Relaxed structures: TbH3O3

Films of TbH3O3 with (0001) faces were cut to different thicknesses. Each has the bulk's composition, and bare surfaces. The in-plane lattice was held at the bulk's, and all atoms relaxed.

TbH3O3 (P63/m), spin-polarized, relaxed in PBEsol:
{"group": "P6_3/m", "cell": {"a": 6.284, "c": 3.508}, "sites": [["H", "6h", 0.1326, 0.2793, 0.75], ["O", "6h", 0.0841, 0.6905, 0.75], ["Tb", "2c", "1/3", "2/3", 0.25]]}

TbH3O3 (P63/m), spin-polarized, relaxed in r2SCAN:
{"group": "P6_3/m", "cell": {"a": 6.314, "c": 3.576}, "sites": [["H", "6h", 0.1377, 0.2779, 0.75], ["O", "6h", 0.0869, 0.6903, 0.75], ["Tb", "2c", "1/3", "2/3", 0.25]]}

The (0001) surface of TbH3O3 (P63/m), 3.5 Å film, spin-polarized, relaxed in PBEsol:
14
Lattice="6.2838 0 0 -3.1419 5.4419 0 0 0 14.7538" pbc="T T F"
H 0.967 1.821 5.358
H -2.048 3.694 5.358
H 1.082 5.369 5.358
O 1.306 2.304 6.124
O -1.799 3.159 6.124
O 0.493 5.421 6.124
Tb 3.142 1.814 7.335
Tb 0 3.628 7.419
O 2.649 0.021 8.63
O 4.941 2.283 8.63
O 1.836 3.137 8.63
H 2.06 0.073 9.396
H 5.19 1.748 9.396
H 2.175 3.621 9.396

The (0001) surface of TbH3O3 (P63/m), 3.5 Å film, spin-polarized, relaxed in r2SCAN:
14
Lattice="6.3142 0 0 -3.1571 5.4683 0 0 0 14.7538" pbc="T T F"
H 0.996 1.843 5.341
H -2.059 3.685 5.341
H 1.064 5.409 5.341
O 1.305 2.298 6.124
O -1.82 3.189 6.124
O 0.514 5.45 6.124
Tb 3.157 1.823 7.342
Tb 0 3.646 7.412
O 2.643 0.019 8.63
O 4.977 2.279 8.63
O 1.852 3.17 8.63
H 2.094 0.059 9.413
H 5.216 1.784 9.413
H 2.161 3.626 9.413

The (0001) surface of TbH3O3 (P63/m), 7.0 Å film, spin-polarized, relaxed in PBEsol:
28
Lattice="6.2838 0 0 -3.1419 5.4419 0 0 0 18.2615" pbc="T T F"
H 0.244 2.109 5.751
H -1.437 4.176 5.751
H 1.193 4.599 5.751
O 1.016 2.297 6.31
O -1.66 3.414 6.31
O 0.645 5.173 6.31
Tb 3.142 1.814 6.757
Tb 0 3.628 8.051
H 1.281 0.739 8.28
H 5.003 0.74 8.28
H 3.141 3.963 8.28
O 2.212 0.458 8.366
O 4.781 1.687 8.366
O 2.432 3.297 8.366
O 0.709 2.145 9.896
O -1.639 3.755 9.896
O 0.93 4.984 9.896
H 0 1.479 9.981
H -1.861 4.702 9.981
H 1.86 4.703 9.981
Tb 3.142 1.814 10.21
Tb 0 3.628 11.504
O 2.497 0.269 11.951
O 4.802 2.028 11.951
O 2.126 3.145 11.951
H 1.949 0.843 12.51
H 4.579 1.266 12.51
H 2.898 3.333 12.51

The (0001) surface of TbH3O3 (P63/m), 7.0 Å film, spin-polarized, relaxed in r2SCAN:
28
Lattice="6.3142 0 0 -3.1571 5.4683 0 0 0 18.2615" pbc="T T F"
H 0.272 2.054 5.707
H -1.514 4.206 5.707
H 1.242 4.677 5.707
O 1 2.263 6.296
O -1.698 3.471 6.296
O 0.698 5.203 6.296
Tb 3.157 1.823 6.74
Tb 0 3.646 8.028
H 1.303 0.668 8.231
H 5.085 0.794 8.231
H 3.084 4.006 8.231
O 2.233 0.448 8.343
O 4.81 1.71 8.343
O 2.428 3.311 8.343
O 0.729 2.158 9.919
O -1.653 3.758 9.919
O 0.924 5.021 9.919
H 0.073 1.462 10.031
H -1.928 4.674 10.031
H 1.854 4.801 10.031
Tb 3.157 1.823 10.233
Tb 0 3.646 11.521
O 2.459 0.265 11.966
O 4.855 1.997 11.966
O 2.157 3.206 11.966
H 1.915 0.791 12.554
H 4.672 1.263 12.554
H 2.885 3.414 12.554

The (0001) surface of TbH3O3 (P63/m), 8.8 Å film, spin-polarized, relaxed in PBEsol:
35
Lattice="6.2838 0 0 -3.1419 5.4419 0 0 0 20.0153" pbc="T T F"
H 0.191 2.174 5.807
H -1.354 4.189 5.807
H 1.163 4.521 5.807
O 1.006 2.301 6.323
O -1.652 3.42 6.323
O 0.646 5.163 6.323
Tb 3.142 1.814 6.672
H 1.24 0.714 8.139
H 5.045 0.717 8.139
H 3.14 4.011 8.139
Tb 0 3.628 8.173
O 2.166 0.457 8.303
O 4.805 1.648 8.303
O 2.454 3.337 8.303
H 0.011 1.559 10.008
Tb 3.142 1.814 10.008
O 0.732 2.216 10.008
O -1.589 3.7 10.008
H -1.798 4.653 10.008
H 1.787 4.672 10.008
O 0.857 4.968 10.008
O 2.166 0.457 11.712
O 4.805 1.648 11.712
O 2.454 3.337 11.712
Tb 0 3.628 11.842
H 1.24 0.714 11.876
H 5.045 0.717 11.876
H 3.14 4.011 11.876
Tb 3.142 1.814 13.343
O 1.006 2.301 13.692
O -1.652 3.42 13.692
O 0.646 5.163 13.692
H 0.191 2.174 14.208
H -1.354 4.189 14.208
H 1.163 4.521 14.208

The (0001) surface of TbH3O3 (P63/m), 8.8 Å film, spin-polarized, relaxed in r2SCAN:
35
Lattice="6.3142 0 0 -3.1571 5.4683 0 0 0 20.0153" pbc="T T F"
H 0.231 2.102 5.736
H -1.452 4.217 5.736
H 1.221 4.617 5.736
O 0.992 2.255 6.299
O -1.7 3.482 6.299
O 0.708 5.2 6.299
Tb 3.157 1.823 6.652
H 1.263 0.654 8.08
H 5.116 0.767 8.08
Tb 0 3.646 8.146
H 3.092 4.047 8.08
O 2.183 0.447 8.273
O 4.836 1.667 8.273
O 2.452 3.354 8.273
H 0.085 1.546 10.008
Tb 3.157 1.823 10.008
O 0.755 2.237 10.008
O -1.597 3.696 10.008
H -1.86 4.621 10.008
H 1.775 4.769 10.008
O 0.842 5.004 10.008
O 2.183 0.447 11.742
O 4.836 1.667 11.742
O 2.452 3.354 11.742
H 1.263 0.654 11.935
H 5.116 0.767 11.935
Tb 0 3.646 11.87
H 3.092 4.047 11.935
Tb 3.157 1.823 13.363
O 0.992 2.255 13.716
O -1.7 3.482 13.716
O 0.708 5.2 13.716
H 0.231 2.102 14.28
H -1.452 4.217 14.28
H 1.221 4.617 14.28
